Monoclinic SrMgNiPdSi2 from first principles

This crystal was modelled from SrMgPt2Si2 (P-3m1) by replacing Pt by Ni, then making a 1 + 1 superlattice of Ni and Pd (11-20) planes (on the ordered crystal's own axes), then rearranging the Pd and Ni atoms into a pattern of space group P21/m.

How was it computed?
VASP relaxed the cell in r2SCAN, with PBE PAW potentials (Mg, Si, Ni, Sr_sv, Pd), a 450 eV cutoff, Gaussian smearing of 0.1 eV. That geometry also served for the hybrid HSE06 (VASP). A copy was also relaxed with the machine-learned potential PET-OMat-S.

Computing times, on virtual CPUs of a shared Intel Xeon server
Method | k-points | One run
r2SCAN (VASP) | 7×4×4 | not given
r2SCAN (GPAW) | 7×4×4 | 6.9 min on 8 CPUs
MS-PBEl (VASP) | 7×4×4 | not given
HSE06 (VASP) | 8×4×4 | not given
PET-OMat-S | n/a | under 1 s on 1 CPU
One run is the wall time to compute the 12-atom cell from scratch, at fixed geometry with those k-points, plus any analysis of its bands, orbitals and charges, which differs between methods. HSE06 (VASP) takes its exact exchange from every second k-point along each axis.

The properties listed below are for a state with no moment on Ni. HSE06 tends to make a metal's bands too wide and its moments too large, so a GGA is often nearer to measurement. The density of states is a broadened average over interpolated bands, and can be 20% or more from the value at the Fermi level itself. The k-mesh alone can make changes of about 3% in the density of states, so its trend here is hardly resolved.

Where are the atoms?
data_SrMgNiPdSi2
_symmetry_space_group_name_H-M 'P21/m'
_symmetry_Int_Tables_number 11
_cell_length_a 7.249
_cell_length_b 4.191
_cell_length_c 7.283
_cell_angle_alpha 90
_cell_angle_beta 90.1
_cell_angle_gamma 90
loop_
_atom_site_label
_atom_site_fract_x
_atom_site_fract_y
_atom_site_fract_z
Mg1 0.2494 0.25 0.5039
Si1 0.0994 0.75 0.3025
Si2 0.571 0.25 0.3105
Sr1 0.253 0.25 0.9966
Pd1 0.0829 0.75 0.6649
Ni1 0.5836 0.25 0.6398

What is known of its stability?
At 0 K, PET-OMat-S finds no imaginary vibration in a supercell of 24 atoms.

What does the calculation predict?
Formation energy (eV/atom): r2SCAN gives −0.600, PET-OMat-S gives −0.577
Volume per atom (Å³): r2SCAN gives 18.44, PET-OMat-S gives 18.70
Bulk modulus (GPa): PET-OMat-S gives 76
Density of states within 0.4 eV of E_F (states/eV per atom): r2SCAN gives 0.42, HSE06 gives 0.33

It has no band gap in r2SCAN. It has none in HSE06 either.